Relaxed structures: Cs2In2As2O

In Cs2In2As2O, a fraction x of the Cs atoms was replaced by Rb. Every composition used one cell of 7 atoms with 2 of these sites, and the atoms and the lattice relaxed.

Cs2In2As2O (C2/m), relaxed in r2SCAN (VASP):
{"group": "C2/m", "cell": {"a": 13.23, "b": 4.365, "c": 8.539, "beta": 120.89}, "sites": [["As", "4i", 0.1991, 0, 0.7607], ["Cs", "4i", 0.0569, 0.5, 0.3183], ["In", "4i", 0.175, 0, 0.0619], ["O", "2a", 0, 0, 0]]}

Cs2In2As2O (C2/m), relaxed in PBEsol (VASP):
{"group": "C2/m", "cell": {"a": 13.137, "b": 4.332, "c": 8.385, "beta": 121.26}, "sites": [["As", "4i", 0.1955, 0, 0.7531], ["Cs", "4i", 0.0562, 0.5, 0.3145], ["In", "4i", 0.1766, 0, 0.0635], ["O", "2a", 0, 0, 0]]}

Cs2In2As2O (C2/m), relaxed in vdW-DF3-opt2 (Quantum ESPRESSO):
{"group": "C2/m", "cell": {"a": 13.237, "b": 4.367, "c": 8.361, "beta": 121.36}, "sites": [["As", "4i", 0.1949, 0, 0.7501], ["Cs", "4i", 0.0558, 0.5, 0.3146], ["In", "4i", 0.1764, 0, 0.0649], ["O", "2a", 0, 0, 0]]}

Cs2In2As2O (C2/m), relaxed in LDA (SIESTA):
{"group": "C2/m", "cell": {"a": 13.098, "b": 4.288, "c": 8.13, "beta": 121.68}, "sites": [["As", "4i", 0.1927, 0, 0.7444], ["Cs", "4i", 0.0539, 0.5, 0.3087], ["In", "4i", 0.1779, 0, 0.0663], ["O", "2a", 0, 0, 0]]}

CsRbIn2As2O (Cm), relaxed in PBEsol (VASP):
{"group": "Cm", "cell": {"a": 13.072, "b": 4.306, "c": 8.211, "beta": 121.25}, "sites": [["As", "2a", 0.1938, 0, 0.7463], ["As", "2a", 0.3068, 0.5, 0.2548], ["Cs", "2a", 0.0559, 0.5, 0.3173], ["In", "2a", 0.1776, 0, 0.0652], ["In", "2a", 0.3228, 0.5, 0.9339], ["O", "2a", 0.4972, 0.5, 0.9847], ["Rb", "2a", 0.446, 0, 0.6978]]}

CsRbIn2As2O (Cm), relaxed in vdW-DF3-opt2 (Quantum ESPRESSO):
{"group": "Cm", "cell": {"a": 13.167, "b": 4.339, "c": 8.168, "beta": 121.31}, "sites": [["As", "2a", 0.1933, 0, 0.7434], ["As", "2a", 0.3077, 0.5, 0.2594], ["Cs", "2a", 0.0547, 0.5, 0.3158], ["In", "2a", 0.1776, 0, 0.0672], ["In", "2a", 0.323, 0.5, 0.9326], ["O", "2a", 0.4973, 0.5, 0.985], ["Rb", "2a", 0.4464, 0, 0.6965]]}

CsRbIn2As2O (Cm), relaxed in LDA (SIESTA):
{"group": "Cm", "cell": {"a": 13.035, "b": 4.258, "c": 7.969, "beta": 121.75}, "sites": [["As", "2a", 0.1908, 0, 0.738], ["As", "2a", 0.3103, 0.5, 0.2648], ["Cs", "2a", 0.0535, 0.5, 0.3095], ["In", "2a", 0.1791, 0, 0.0685], ["In", "2a", 0.3216, 0.5, 0.9316], ["O", "2a", 0.4975, 0.5, 0.9861], ["Rb", "2a", 0.4472, 0, 0.7015]]}

Rb2In2As2O (C2/m), relaxed in vdW-DF3-opt2 (Quantum ESPRESSO):
{"group": "C2/m", "cell": {"a": 13.093, "b": 4.308, "c": 7.946, "beta": 121.45}, "sites": [["As", "4i", 0.1896, 0, 0.7316], ["In", "4i", 0.1788, 0, 0.0707], ["O", "2a", 0, 0, 0], ["Rb", "4i", 0.0527, 0.5, 0.3048]]}
